Relaxed structures: SnGeSi2O8

In SnGeSi2O8, a fraction x of the Ge atoms was replaced by Pb. Every composition used one cell of 24 atoms with 2 of these sites, and the atoms and the lattice relaxed.

Sn2PbGeSi4O16 (Cm), relaxed in PBEsol (VASP):
{"group": "Cm", "cell": {"a": 8.785, "b": 5.89, "c": 10.088, "beta": 115.52}, "sites": [["Ge", "2a", 0.2389, 0.5, 0.4776], ["O", "2a", 0.001, 0.5, 0.3296], ["O", "2a", 0.2218, 0.5, 0.1433], ["O", "2a", 0.2237, 0, 0.1559], ["O", "2a", 0.3007, 0.5, 0.876], ["O", "2a", 0.304, 0, 0.8679], ["O", "2a", 0.4742, 0, 0.6769], ["O", "2a", 0.4808, 0.5, 0.6451], ["O", "2a", 0.4938, 0.5, 0.3121], ["O", "4b", 0.0558, 0.2434, 0.9322], ["O", "4b", 0.1928, 0.2807, 0.5845], ["O", "4b", 0.2999, 0.274, 0.3787], ["O", "4b", 0.4495, 0.2444, 0.103], ["Pb", "2a", 0.2431, 0, 0.4827], ["Si", "2a", 0.0082, 0, 0.0169], ["Si", "2a", 0.0085, 0.5, 0.0167], ["Si", "4b", 0.3663, 0.2516, 0.235], ["Sn", "4b", 0.1364, 0.2492, 0.7665]]}

SnPbSi2O8 (Pm), relaxed in r2SCAN (VASP):
{"group": "Pm", "cell": {"a": 4.446, "b": 2.989, "c": 9.307, "beta": 90.13}, "sites": [["O", "1a", 0.2687, 0, 0.123], ["O", "1a", 0.326, 0, 0.691], ["O", "1a", 0.7045, 0, 0.8572], ["O", "1a", 0.7076, 0, 0.3253], ["O", "1b", 0.2034, 0.5, 0.8999], ["O", "1b", 0.2234, 0.5, 0.4066], ["O", "1b", 0.7561, 0.5, 0.6306], ["O", "1b", 0.8258, 0.5, 0.0672], ["Pb", "1a", 0.9929, 0, 0.5186], ["Si", "1a", 0.9994, 0, 0.9839], ["Si", "1b", 0.4966, 0.5, 0.7731], ["Sn", "1b", 0.4956, 0.5, 0.2235]]}
